Relaxed structures: FeGe2

In FeGe2, the spins of the Fe atoms were started parallel, alternating in sign from one plane of Fe to the next, or absent. The atoms, the lattice and the sizes of the moments relaxed in each state.

FeGe2 (P4/mmm), spins ferromagnetic, relaxed in PBEsol (our DFT code):
{"group": "P4/mmm", "cell": {"a": 2.814, "c": 5.347}, "sites": [["Fe", "1a", 0, 0, 0], ["Ge", "2h", 0.5, 0.5, 0.2697]]}

FeGe2 (P4/mmm), spins ferromagnetic, relaxed in r2SCAN (our DFT code) (doubtful):
{"group": "P4/mmm", "cell": {"a": 2.913, "c": 5.391}, "sites": [["Fe", "1a", 0, 0, 0], ["Ge", "2h", 0.5, 0.5, 0.2681]]}

FeGe2 (P4/mmm), spins ferromagnetic, relaxed in MS0 (VASP) (doubtful):
{"group": "P4/mmm", "cell": {"a": 2.886, "c": 5.384}, "sites": [["Fe", "1a", 0, 0, 0], ["Ge", "2h", 0.5, 0.5, 0.2673]]}

FeGe2 (P4/mmm), spins alternating (001) planes, relaxed in PBEsol (our DFT code):
{"group": "P4/mmm", "cell": {"a": 2.815, "c": 5.35}, "sites": [["Fe", "1a", 0, 0, 0], ["Ge", "2h", 0.5, 0.5, 0.2695]]}

FeGe2 (P4/mmm), spins alternating (001) planes, relaxed in r2SCAN (our DFT code):
{"group": "P4/mmm", "cell": {"a": 2.901, "c": 5.316}, "sites": [["Fe", "1a", 0, 0, 0], ["Ge", "2h", 0.5, 0.5, 0.2665]]}

FeGe2 (P4/mmm), spins alternating (001) planes, relaxed in MS0 (VASP):
{"group": "P4/mmm", "cell": {"a": 2.872, "c": 5.301}, "sites": [["Fe", "1a", 0, 0, 0], ["Ge", "2h", 0.5, 0.5, 0.2657]]}

FeGe2 (started in P4/mmm), spins alternating (100) planes, relaxed in PBEsol (our DFT code):
{"group": "Pmmm", "cell": {"a": 2.81, "b": 2.813, "c": 5.352}, "sites": [["Fe", "1a", 0, 0, 0], ["Ge", "2t", 0.5, 0.5, 0.2699]]}

FeGe2 (P4/mmm), spins alternating (110) planes, relaxed in PBEsol (our DFT code):
{"group": "P4/mmm", "cell": {"a": 2.811, "c": 5.352}, "sites": [["Fe", "1a", 0, 0, 0], ["Ge", "2h", 0.5, 0.5, 0.27]]}

FeGe2 (P4/mmm), spins alternating (110) planes, relaxed in r2SCAN (our DFT code):
{"group": "P4/mmm", "cell": {"a": 2.89, "c": 5.437}, "sites": [["Fe", "1a", 0, 0, 0], ["Ge", "2h", 0.5, 0.5, 0.2715]]}

FeGe2 (P4/mmm), spins alternating (110) planes, relaxed in MS0 (VASP):
{"group": "P4/mmm", "cell": {"a": 2.83, "c": 5.376}, "sites": [["Fe", "1a", 0, 0, 0], ["Ge", "2h", 0.5, 0.5, 0.2717]]}

FeGe2 (P4/mmm), no spin, relaxed in PBEsol (our DFT code):
{"group": "P4/mmm", "cell": {"a": 2.811, "c": 5.353}, "sites": [["Fe", "1a", 0, 0, 0], ["Ge", "2h", 0.5, 0.5, 0.27]]}

FeGe2 (P4/mmm), no spin, relaxed in r2SCAN (our DFT code):
{"group": "P4/mmm", "cell": {"a": 2.818, "c": 5.368}, "sites": [["Fe", "1a", 0, 0, 0], ["Ge", "2h", 0.5, 0.5, 0.2699]]}

FeGe2 (P4/mmm), no spin, relaxed in MS0 (VASP):
{"group": "P4/mmm", "cell": {"a": 2.797, "c": 5.385}, "sites": [["Fe", "1a", 0, 0, 0], ["Ge", "2h", 0.5, 0.5, 0.2695]]}
